Relaxed structures: In4Ga2P5As

Biaxial strain was applied to In4Ga2P5As in the (100) plane. Positive strain is tensile. Indices refer to the conventional cell of the ordered crystal (Pm). The atoms and the rest of the lattice relaxed, so that the only stress is the imposed one.

In4Ga2P5As (Pm), -2% biaxial strain in the (100) plane, relaxed in PBE (VASP):
{"group": "Pm", "cell": {"a": 5.961, "b": 4.042, "c": 12.168, "beta": 90.06}, "sites": [["As", "1b", 0.2637, 0.5, 0.9892], ["Ga", "1b", 0.5006, 0.5, 0.5045], ["Ga", "1b", 0.5016, 0.5, 0.8229], ["In", "1a", 0.0009, 0, 0.6654], ["In", "1a", 0.0028, 0, 0.3421], ["In", "1a", 0.9863, 0, 0.9929], ["In", "1b", 0.5035, 0.5, 0.1723], ["P", "1a", 0.7245, 0, 0.8269], ["P", "1a", 0.7255, 0, 0.5028], ["P", "1a", 0.7612, 0, 0.1699], ["P", "1b", 0.2632, 0.5, 0.3468], ["P", "1b", 0.2662, 0.5, 0.6641]]}

In4Ga2P5As (Pm), -1% biaxial strain in the (100) plane, relaxed in PBE (VASP):
{"group": "Pm", "cell": {"a": 5.904, "b": 4.083, "c": 12.292, "beta": 90.06}, "sites": [["As", "1b", 0.2639, 0.5, 0.9893], ["Ga", "1b", 0.5003, 0.5, 0.5045], ["Ga", "1b", 0.5014, 0.5, 0.8228], ["In", "1a", 0.0008, 0, 0.6654], ["In", "1a", 0.0028, 0, 0.3421], ["In", "1a", 0.9864, 0, 0.993], ["In", "1b", 0.504, 0.5, 0.1724], ["P", "1a", 0.7245, 0, 0.827], ["P", "1a", 0.7255, 0, 0.5028], ["P", "1a", 0.7614, 0, 0.1698], ["P", "1b", 0.2632, 0.5, 0.3468], ["P", "1b", 0.266, 0.5, 0.6641]]}

In4Ga2P5As (Pm), +1% biaxial strain in the (100) plane, relaxed in PBE (VASP):
{"group": "Pm", "cell": {"a": 5.789, "b": 4.165, "c": 12.54, "beta": 90.06}, "sites": [["As", "1b", 0.2642, 0.5, 0.9894], ["Ga", "1b", 0.4998, 0.5, 0.5046], ["Ga", "1b", 0.5012, 0.5, 0.8226], ["In", "1a", 0.0005, 0, 0.6654], ["In", "1a", 0.0027, 0, 0.3421], ["In", "1a", 0.9865, 0, 0.9931], ["In", "1b", 0.5047, 0.5, 0.1725], ["P", "1a", 0.7246, 0, 0.8271], ["P", "1a", 0.7253, 0, 0.5028], ["P", "1a", 0.7619, 0, 0.1697], ["P", "1b", 0.2631, 0.5, 0.3467], ["P", "1b", 0.2656, 0.5, 0.664]]}

In4Ga2P5As (Pm), +2% biaxial strain in the (100) plane, relaxed in PBE (VASP):
{"group": "Pm", "cell": {"a": 5.731, "b": 4.207, "c": 12.665, "beta": 90.06}, "sites": [["As", "1b", 0.2645, 0.5, 0.9895], ["Ga", "1b", 0.4994, 0.5, 0.5046], ["Ga", "1b", 0.5011, 0.5, 0.8226], ["In", "1a", 0.0004, 0, 0.6654], ["In", "1a", 0.0027, 0, 0.342], ["In", "1a", 0.9866, 0, 0.9931], ["In", "1b", 0.5051, 0.5, 0.1726], ["P", "1a", 0.7245, 0, 0.8271], ["P", "1a", 0.7252, 0, 0.5029], ["P", "1a", 0.7621, 0, 0.1697], ["P", "1b", 0.263, 0.5, 0.3467], ["P", "1b", 0.2654, 0.5, 0.664]]}

In4Ga2P5As (Pm), +2% biaxial strain in the (100) plane, other dimensions held, relaxed in PBE (VASP):
{"group": "Pm", "cell": {"a": 5.847, "b": 4.207, "c": 12.665, "beta": 90.06}, "sites": [["As", "1b", 0.2637, 0.5, 0.9896], ["Ga", "1b", 0.4992, 0.5, 0.5045], ["Ga", "1b", 0.5008, 0.5, 0.8227], ["In", "1a", 0.0002, 0, 0.6654], ["In", "1a", 0.0028, 0, 0.342], ["In", "1a", 0.9869, 0, 0.9931], ["In", "1b", 0.5056, 0.5, 0.1725], ["P", "1a", 0.725, 0, 0.8272], ["P", "1a", 0.7259, 0, 0.5028], ["P", "1a", 0.7617, 0, 0.1697], ["P", "1b", 0.2629, 0.5, 0.3465], ["P", "1b", 0.2653, 0.5, 0.6641]]}
